Relaxed structures: Ba3SnS4

In Ba3SnS4, every Sn atom was replaced by Ge or Pb. Each began in the structure of Ba3SnS4, and the atoms and the lattice relaxed within its symmetry.

Ba3SnS4 (Pm-3m), unstable to distortion according to a learned potential, relaxed in PBEsol (GPAW):
{"group": "Pm-3m", "cell": {"a": 6.229}, "sites": [["Ba", "3d", 0, 0, 0.5], ["S", "1a", 0, 0, 0], ["S", "3c", 0, 0.5, 0.5], ["Sn", "1b", 0.5, 0.5, 0.5]]}

Ba3GeS4 (Pm-3m), held on the lattice of Ba3SnS4, relaxed in PBEsol (GPAW):
{"group": "Pm-3m", "cell": {"a": 6.229}, "sites": [["Ba", "3d", 0, 0, 0.5], ["Ge", "1b", 0.5, 0.5, 0.5], ["S", "1a", 0, 0, 0], ["S", "3c", 0, 0.5, 0.5]]}
